Relaxed structures: ScGa3Al2N6

In ScGa3Al2N6, a fraction x of the Ga atoms was replaced by In. Every composition used one cell of 12 atoms with 3 of these sites, and the atoms and the lattice relaxed.

ScInGa2Al2N6 (Cm), relaxed in r2SCAN (VASP):
{"group": "Cm", "cell": {"a": 11.934, "b": 3.271, "c": 7.771, "beta": 104.6}, "sites": [["Al", "2a", 0.1132, 0.5, 0.7229], ["Al", "2a", 0.3916, 0.5, 0.7733], ["Ga", "2a", 0.0523, 0.5, 0.1066], ["Ga", "2a", 0.221, 0, 0.4579], ["In", "2a", 0.2724, 0, 0.0478], ["N", "2a", 0.1011, 0, 0.5927], ["N", "2a", 0.1423, 0, 0.1957], ["N", "2a", 0.2625, 0.5, 0.8744], ["N", "2a", 0.3157, 0.5, 0.5244], ["N", "2a", 0.4337, 0, 0.2324], ["N", "2a", 0.4856, 0, 0.8411], ["Sc", "2a", 0.4487, 0.5, 0.3908]]}

ScInGa2Al2N6 (Cm), relaxed in PBEsol (VASP):
{"group": "Cm", "cell": {"a": 11.923, "b": 3.266, "c": 7.753, "beta": 104.7}, "sites": [["Al", "2a", 0.1131, 0.5, 0.7226], ["Al", "2a", 0.3921, 0.5, 0.7736], ["Ga", "2a", 0.0525, 0.5, 0.1069], ["Ga", "2a", 0.2207, 0, 0.4572], ["In", "2a", 0.2725, 0, 0.0485], ["N", "2a", 0.1005, 0, 0.5912], ["N", "2a", 0.1423, 0, 0.1953], ["N", "2a", 0.2629, 0.5, 0.8752], ["N", "2a", 0.3152, 0.5, 0.5232], ["N", "2a", 0.4342, 0, 0.2334], ["N", "2a", 0.486, 0, 0.842], ["Sc", "2a", 0.448, 0.5, 0.3907]]}

ScIn2GaAl2N6 (Cm), relaxed in r2SCAN (VASP):
{"group": "Cm", "cell": {"a": 12.094, "b": 3.327, "c": 7.902, "beta": 104.01}, "sites": [["Al", "2a", 0.1096, 0.5, 0.7302], ["Al", "2a", 0.394, 0.5, 0.7772], ["Ga", "2a", 0.0482, 0.5, 0.101], ["In", "2a", 0.223, 0, 0.4559], ["In", "2a", 0.2735, 0, 0.0421], ["N", "2a", 0.0941, 0, 0.6043], ["N", "2a", 0.1366, 0, 0.1768], ["N", "2a", 0.2612, 0.5, 0.8714], ["N", "2a", 0.332, 0.5, 0.5345], ["N", "2a", 0.4317, 0, 0.2315], ["N", "2a", 0.4832, 0, 0.8455], ["Sc", "2a", 0.4527, 0.5, 0.3897]]}

ScIn2GaAl2N6 (Cm), relaxed in PBEsol (VASP):
{"group": "Cm", "cell": {"a": 12.075, "b": 3.322, "c": 7.886, "beta": 104.14}, "sites": [["Al", "2a", 0.1095, 0.5, 0.73], ["Al", "2a", 0.3945, 0.5, 0.7775], ["Ga", "2a", 0.0485, 0.5, 0.1014], ["In", "2a", 0.2224, 0, 0.4555], ["In", "2a", 0.2738, 0, 0.0428], ["N", "2a", 0.0933, 0, 0.6031], ["N", "2a", 0.1368, 0, 0.1764], ["N", "2a", 0.2616, 0.5, 0.8721], ["N", "2a", 0.3316, 0.5, 0.5334], ["N", "2a", 0.4324, 0, 0.2322], ["N", "2a", 0.4835, 0, 0.8462], ["Sc", "2a", 0.452, 0.5, 0.3894]]}

ScIn3Al2N6 (Cm), relaxed in r2SCAN (VASP):
{"group": "Cm", "cell": {"a": 12.26, "b": 3.383, "c": 8.081, "beta": 103.92}, "sites": [["Al", "2a", 0.1093, 0.5, 0.725], ["Al", "2a", 0.39, 0.5, 0.7702], ["In", "2a", 0.0505, 0.5, 0.0999], ["In", "2a", 0.2243, 0, 0.4593], ["In", "2a", 0.2774, 0, 0.0404], ["N", "2a", 0.0946, 0, 0.6027], ["N", "2a", 0.1526, 0, 0.1875], ["N", "2a", 0.2603, 0.5, 0.8712], ["N", "2a", 0.3288, 0.5, 0.5361], ["N", "2a", 0.4256, 0, 0.2444], ["N", "2a", 0.4776, 0, 0.8266], ["Sc", "2a", 0.449, 0.5, 0.3968]]}

ScIn3Al2N6 (Cm), relaxed in PBEsol (VASP):
{"group": "Cm", "cell": {"a": 12.234, "b": 3.379, "c": 8.058, "beta": 103.98}, "sites": [["Al", "2a", 0.1094, 0.5, 0.7248], ["Al", "2a", 0.3907, 0.5, 0.7708], ["In", "2a", 0.0503, 0.5, 0.1004], ["In", "2a", 0.2242, 0, 0.4591], ["In", "2a", 0.2773, 0, 0.0407], ["N", "2a", 0.094, 0, 0.6015], ["N", "2a", 0.1526, 0, 0.1874], ["N", "2a", 0.2607, 0.5, 0.8719], ["N", "2a", 0.3288, 0.5, 0.535], ["N", "2a", 0.4255, 0, 0.2452], ["N", "2a", 0.4779, 0, 0.8271], ["Sc", "2a", 0.4488, 0.5, 0.3962]]}
